Computed properties of BaTl2Se4 (Cccm)

BaTl2Se4 was derived from BaIn2Te4 (Cccm) by replacing In by Tl, then replacing Te by Se.

How was it computed?
r2SCAN: meta-GGA DFT (our DFT code), gave the structure
HSE06: hybrid DFT (our DFT code), relaxed for itself
PBEsol: plane-wave DFT (our DFT code), relaxed for itself

Computing times, on virtual CPUs of a shared AMD EPYC server
Method | k-points | One run
r2SCAN (our DFT code) | 5×5×3 | 89 s on 2 CPUs
PBEsol (our DFT code) | 5×5×3 | 77 s on 1 CPU
r2SCAN+D3(BJ) (VASP) | 5×5×3 | not given
TM (VASP) | 5×5×3 | not given
HSE06 (our DFT code) | 3×3×2 | 84 s on 2 CPUs
One run is the wall time to compute the 14-atom cell from scratch, at fixed geometry with those k-points, plus any analysis of its bands, orbitals and charges, which differs between methods. Semilocal runs correct the energies, forces and stresses of HSE06 (our DFT code) for a coarse k-mesh, and a single run's time leaves them out.

Spin-orbit coupling is left out of the properties listed below, though the crystal holds Tl. The HSE06 k-mesh is coarse, which can put its gap about 0.05 eV off.

Where are the atoms?
data_BaTl2Se4
_symmetry_space_group_name_H-M 'Cccm'
_symmetry_Int_Tables_number 66
_cell_length_a 6.984
_cell_length_b 11.37
_cell_length_c 11.605
_cell_angle_alpha 90
_cell_angle_beta 90
_cell_angle_gamma 90
loop_
_atom_site_label
_atom_site_fract_x
_atom_site_fract_y
_atom_site_fract_z
Tl1 0.0034 0.7216 0
Se1 0.25 0.25 0.3239
Se2 0.2153 0.0735 0
Ba1 0 0 0.25

Ba has 8 Se at 3.37 to 3.44 Å; Tl has 4 Se at 2.62 to 2.79 Å.

What is known of its stability?
At 0 K, r2SCAN finds no imaginary vibration at the zone centre.

What does the calculation predict?
Property | Method and value
Band gap (eV) | r2SCAN gives 1.32, HSE06 gives 1.88, PBEsol gives 0.94
Formation energy (eV/atom) | r2SCAN gives −0.911, HSE06 gives −0.868, PBEsol gives −0.736
Volume per atom (Å³) | r2SCAN gives 32.91, HSE06 gives 32.96, PBEsol gives 31.35
Bulk modulus (GPa) | PBEsol gives 28
Harmonic-mean electron mass (m_e) | r2SCAN gives 0.365, HSE06 gives 0.355, PBEsol gives 0.324
Harmonic-mean hole mass (m_e) | r2SCAN gives 0.72, HSE06 gives 0.69, PBEsol gives 0.94

In r2SCAN the gap is indirect; the valence edge is mainly Se p; the conduction edge is mainly Se p and Tl s. r2SCAN-L in the program VASP has no result, as it failed a test of convergence.